Relaxed structures: Ge2SiC

Films of Ge2SiC with (11-20) faces were cut to different thicknesses. Each has the bulk's composition, and bare surfaces. The in-plane lattice was held at the bulk's, and all atoms relaxed.

Ge2SiC (P3m1), relaxed in PBEsol (GPAW):
{"group": "P3m1", "cell": {"a": 3.539, "c": 6.004}, "sites": [["C", "1a", 0, 0, 0.5726], ["Ge", "1c", "2/3", "1/3", 0.065], ["Ge", "1c", "2/3", "1/3", 0.4725], ["Si", "1a", 0, 0, 0.89]]}

The (11-20) surface of Ge2SiC (P3m1), 3.5 Å film, relaxed in PBEsol (GPAW):
8
Lattice="6.0058 0 0 0 6.13 0 0 0 14.7664" pbc="T T F"
Ge 5.556 0.765 5.939
Ge 3.427 0.766 7.101
Si 0.62 2.299 7.382
C 2.408 2.299 7.38
Si 0.62 5.364 7.385
C 2.408 5.364 7.386
Ge 3.427 3.831 7.665
Ge 5.556 3.83 8.827

The (11-20) surface of Ge2SiC (P3m1), 5.3 Å film, relaxed in PBEsol (GPAW):
12
Lattice="6.0058 0 0 0 6.13 0 0 0 16.5327" pbc="T T F"
Ge 5.648 1.334 5.942
Si 0.661 5.384 6.691
C 2.436 5.191 6.768
Ge 3.427 0.718 6.933
Si 0.614 1.649 8.266
C 2.478 2.005 8.266
Ge 5.546 3.886 8.266
Ge 3.053 3.985 8.266
Ge 3.427 0.718 9.599
C 2.436 5.191 9.765
Si 0.661 5.384 9.841
Ge 5.648 1.334 10.591

The (11-20) surface of Ge2SiC (P3m1), 7.1 Å film, relaxed in PBEsol (GPAW):
16
Lattice="6.0058 0 0 0 6.13 0 0 0 18.2991" pbc="T T F"
Ge 5.667 1.211 5.731
Si 0.629 5.46 6.84
Ge 3.505 0.78 6.986
C 2.419 5.324 7.035
Si 0.611 1.79 7.978
C 2.505 2.019 8.204
Ge 5.596 3.933 8.332
Ge 3.092 4.003 8.336
Ge 3.092 0.938 9.963
Ge 5.596 0.868 9.967
C 2.505 5.084 10.095
Si 0.611 4.855 10.321
C 2.419 2.259 11.264
Ge 3.505 3.845 11.313
Si 0.629 2.395 11.459
Ge 5.667 4.276 12.568
